Crystal record: SrTaO3 (I4/mcm)

This crystal was derived from SrRuO3 (I4/mcm) by replacing Ru by Ta.

r2SCAN: meta-GGA DFT (our DFT code), gave the structure
SevenNet-0: machine-learned potential, relaxed for itself

Computing times, on virtual CPUs of a shared AMD EPYC server
Method | k-points | One run
r2SCAN (our DFT code) | 9×9×9 | 24 s on 1 CPU
r2SCAN (VASP) | 9×9×9 | not given
r2SCAN-L (VASP) | 9×9×9 | not given
r2SCAN (our DFT code, second run) | 9×9×9 | 27 s on 1 CPU
HSE06 (our DFT code) | 9×9×9 | 1.7 min on 12 CPUs
HSE12s (our DFT code) | 9×9×9 | 1.9 min on 12 CPUs
SevenNet-0 | n/a | under 1 s on 1 CPU
One run is the wall time to compute the 10-atom cell from scratch, at fixed geometry with those k-points, plus any analysis of its bands, orbitals and charges, which differs between methods.

The density of states is a broadened average over interpolated bands, and can be 20% or more from the value at the Fermi level itself.

Property | r2SCAN | SevenNet-0
Formation energy (eV/atom) | −3.123 | −2.892
Volume per atom (Å³) | 13.07 | 13.46
Density of states at E_F (states/eV per atom) | 0.24 | n/a

It has no band gap in r2SCAN, and the states at the Fermi level are mainly Ta d. It has none in HSE06 or HSE12s either.

A sample of this composition has been made, with a cell that fits Pm-3m (Okuma et al., 2024).

At 0 K, SevenNet-0 finds a vibration that is very soft or unstable.

Tetragonal, I4/mcm (No. 140), with a = 5.689 Å, c = 8.078 Å
O 4a (0, 0, 1/4), 8h (0.271, 0.229, 0)
Sr 4b (0, 1/2, 1/4)
Ta 4c (0, 0, 0)